Tetragonal Ta5Nb3Pt4 from first principles

Ta5Nb3Pt4 was derived from Nb2Pd (P4/nmm) by replacing Pd by Pt, then replacing 62.5% of the Nb by Ta in an ordered pattern.

The geometry is from r2SCAN (our DFT code, 500 eV cutoff) under symmetry constraints. Values from the hybrid HSE06 (our DFT code) and PBEsol (our DFT code) follow a separate relaxation.

Computing times, on virtual CPUs of a shared AMD EPYC server
Method | k-points | One run
r2SCAN (our DFT code) | 7×7×7 | 2.1 min on 1 CPU
PBEsol (our DFT code) | 7×7×7 | 2 min on 1 CPU
mBEEF (VASP) | 7×7×7 | not given
r2SCAN+SOC (our DFT code) | 7×7×7 | 3.5 min on 2 CPUs
HSE06 (our DFT code) | 7×7×7 | 88 s on 16 CPUs
RPA@r2SCAN (VASP) | n/a | not given
One run is the wall time to compute the 12-atom cell from scratch, at fixed geometry with those k-points, plus any analysis of its bands, orbitals and charges, which differs between methods. The RPA's time for a cell covers about twenty starts of its program, on the primitive cell and several k-meshes, which count as one run.

HSE06 tends to make a metal's bands too wide and its moments too large, so a GGA is often nearer to measurement. The density of states is a broadened average over interpolated bands, and can be 20% or more from the value at the Fermi level itself.

The crystal is tetragonal (I4mm). Its primitive cell in fractional coordinates:
a, b, c = 4.741, 4.741, 9.754 Å; α, β, γ = 104.07°, 104.07°, 90°
Nb 0.7909 0.7909 0.0817
Nb 0.7089 0.2089 0.9178
Nb 0.2089 0.7089 0.9178
Ta 0.2909 0.2909 0.0817
Ta 0.1159 0.1159 0.7319
Ta 0.6147 0.6147 0.7295
Ta 0.385 0.885 0.2699
Ta 0.885 0.385 0.2699
Pt 0.9553 0.9553 0.4106
Pt 0.4551 0.4551 0.4102
Pt 0.5447 0.0447 0.5895
Pt 0.0447 0.5447 0.5895

At 0 K, r2SCAN finds no imaginary vibration at the zone centre. Its r2SCAN energy of mixing from Nb2Pt and Ta2Pt in the P4/nmm structure is −15 meV/atom. The RPA's numerical error is about 5 meV per atom in a crystal with a clear gap and 15 in one without, or at times three times that, so it doesn't resolve smaller differences. Between two structures, the frozen 4f shell of Ta can add up to 5 meV per atom for each 1% by which their volumes differ. In RPA@r2SCAN (VASP), at the r2SCAN geometry, this crystal's formation energy from the elements is −0.437 eV/atom, and its energy of mixing from Nb2Pt and Ta2Pt in the P4/nmm structure is −9.3 meV/atom.

Property | r2SCAN | HSE06 | PBEsol
Formation energy (eV/atom) | −0.468 | −0.537 | −0.427
Volume per atom (Å³) | 17.16 | 17.07 | 16.81
Bulk modulus (GPa) | n/a | 225 | 228
Density of states within 0.4 eV of E_F (states/eV per atom) | 0.74 | 0.61 | 0.77
Shear modulus (GPa) | n/a | 74 | 75
Debye temperature from elasticity (K) | n/a | 281 | 281

It has no band gap in r2SCAN, and the states at the Fermi level are mainly Ta d and Nb d. It has none in HSE06 either.